Relaxed structures: GaSb

In GaSb, one Ga atom in 16 was replaced by V or Ru. All runs used one cell of 32 atoms, in which the atoms and the lattice relaxed.

V substituting for Ga in GaSb (F-43m), 1 in 16, spin-polarized, relaxed in r2SCAN (VASP):
{"group": "I-43m", "cell": {"a": 12.283}, "sites": [["Ga", "6b", 0, 0, 0.5], ["Ga", "24g", 0.0005, 0.2506, 0.7494], ["Sb", "8c", 0.1257, 0.1257, 0.8743], ["Sb", "24g", 0.1246, 0.1246, 0.3748], ["V", "2a", 0, 0, 0]]}

V substituting for Ga in GaSb (F-43m), 1 in 16, spin-polarized, relaxed in PBEsol (VASP):
{"group": "I-43m", "cell": {"a": 12.228}, "sites": [["Ga", "6b", 0, 0, 0.5], ["Ga", "24g", 0.0005, 0.2503, 0.7497], ["Sb", "8c", 0.1242, 0.1242, 0.8758], ["Sb", "24g", 0.1247, 0.1247, 0.3747], ["V", "2a", 0, 0, 0]]}

Ru substituting for Ga in GaSb (F-43m), 1 in 16, spin-polarized, relaxed in r2SCAN (VASP):
{"group": "I-43m", "cell": {"a": 12.248}, "sites": [["Ga", "6b", 0, 0, 0.5], ["Ga", "24g", 0.0001, 0.2491, 0.2491], ["Ru", "2a", 0, 0, 0], ["Sb", "8c", 0.1203, 0.1203, 0.8797], ["Sb", "24g", 0.1251, 0.3746, 0.6254]]}

Ru substituting for Ga in GaSb (F-43m), 1 in 16, spin-polarized, relaxed in PBEsol (VASP) (doubtful):
{"group": "I-43m", "cell": {"a": 12.201}, "sites": [["Ga", "6b", 0, 0, 0.5], ["Ga", "24g", 0.0001, 0.2488, 0.2488], ["Ru", "2a", 0, 0, 0], ["Sb", "8c", 0.1192, 0.1192, 0.8808], ["Sb", "24g", 0.1251, 0.3745, 0.6255]]}
